Relaxed structures: ScVCr2O6

In ScVCr2O6, one Cr atom in 8 (site 1 of 2) was replaced by Mg, Ni or Zn. All runs used one cell of 40 atoms, in which the atoms and the lattice relaxed.

Mg substituting for Cr (site 1 of 2) in ScVCr2O6 (R3), 1 in 8, spin-polarized, relaxed in r2SCAN:
{"group": "R3", "cell": {"a": 10.148, "c": 13.748}, "sites": [["Cr", "3a", 0, 0, 0.293], ["Cr", "9b", 0.0016, 0.4995, 0.7957], ["Cr", "9b", 0.1659, 0.8316, 0.6257], ["Mg", "3a", 0, 0, 0.7871], ["O", "9b", 0.002, 0.8415, 0.8893], ["O", "9b", 0.0135, 0.8383, 0.2217], ["O", "9b", 0.0138, 0.3373, 0.2228], ["O", "9b", 0.0207, 0.6769, 0.7244], ["O", "9b", 0.0275, 0.1882, 0.7236], ["O", "9b", 0.1537, 0.0105, 0.3923], ["O", "9b", 0.1604, 0.4778, 0.7257], ["O", "9b", 0.1651, 0.6779, 0.2214], ["Sc", "3a", 0, 0, 0.9944], ["Sc", "9b", 0.165, 0.3351, 0.3333], ["V", "3a", 0, 0, 0.4906], ["V", "9b", 0.0002, 0.5037, 0.4927]]}

Mg substituting for Cr (site 1 of 2) in ScVCr2O6 (R3), 1 in 8, spin-polarized, relaxed in PBEsol:
{"group": "R3", "cell": {"a": 10.03, "c": 13.741}, "sites": [["Cr", "3a", 0, 0, 0.296], ["Cr", "9b", 0.0011, 0.4996, 0.7973], ["Cr", "9b", 0.1663, 0.8304, 0.6269], ["Mg", "3a", 0, 0, 0.7872], ["O", "9b", 0.004, 0.8398, 0.8883], ["O", "9b", 0.0095, 0.3355, 0.2223], ["O", "9b", 0.0112, 0.8382, 0.2223], ["O", "9b", 0.0209, 0.6765, 0.7253], ["O", "9b", 0.0276, 0.1893, 0.7239], ["O", "9b", 0.1548, 0.0101, 0.393], ["O", "9b", 0.1605, 0.4805, 0.7258], ["O", "9b", 0.1638, 0.6756, 0.2223], ["Sc", "3a", 0, 0, 0.9915], ["Sc", "9b", 0.1656, 0.3352, 0.3314], ["V", "3a", 0, 0, 0.4894], ["V", "9b", 0.166, 0.8286, 0.8234]]}

Ni substituting for Cr (site 1 of 2) in ScVCr2O6 (R3), 1 in 8, spin-polarized, relaxed in PBEsol:
{"group": "R3", "cell": {"a": 10.021, "c": 13.722}, "sites": [["Cr", "3a", 0, 0, 0.2952], ["Cr", "9b", 0.0012, 0.4995, 0.7972], ["Cr", "9b", 0.1665, 0.8319, 0.6273], ["Ni", "3a", 0, 0, 0.7927], ["O", "9b", 0.0022, 0.837, 0.888], ["O", "9b", 0.01, 0.3357, 0.2224], ["O", "9b", 0.0108, 0.8374, 0.2218], ["O", "9b", 0.0218, 0.6768, 0.7253], ["O", "9b", 0.0263, 0.1865, 0.7249], ["O", "9b", 0.1546, 0.0097, 0.3926], ["O", "9b", 0.1601, 0.4803, 0.7253], ["O", "9b", 0.1645, 0.6755, 0.2222], ["Sc", "3a", 0, 0, 0.989], ["Sc", "9b", 0.1673, 0.3363, 0.3319], ["V", "3a", 0, 0, 0.4893], ["V", "9b", 0.1661, 0.8301, 0.8229]]}

Zn substituting for Cr (site 1 of 2) in ScVCr2O6 (R3), 1 in 8, spin-polarized, relaxed in PBEsol:
{"group": "R3", "cell": {"a": 10.045, "c": 13.726}, "sites": [["Cr", "3a", 0, 0, 0.2964], ["Cr", "9b", 0.002, 0.5001, 0.7973], ["Cr", "9b", 0.1664, 0.8306, 0.627], ["O", "9b", 0.0048, 0.837, 0.8889], ["O", "9b", 0.0097, 0.3352, 0.2225], ["O", "9b", 0.0117, 0.839, 0.2226], ["O", "9b", 0.0215, 0.6772, 0.7257], ["O", "9b", 0.0264, 0.1914, 0.7245], ["O", "9b", 0.155, 0.0108, 0.3934], ["O", "9b", 0.1618, 0.4818, 0.7255], ["O", "9b", 0.1641, 0.676, 0.2228], ["Sc", "3a", 0, 0, 0.9871], ["Sc", "9b", 0.1657, 0.3335, 0.3316], ["V", "3a", 0, 0, 0.49], ["V", "9b", 0.1673, 0.8282, 0.8238], ["Zn", "3a", 0, 0, 0.7803]]}
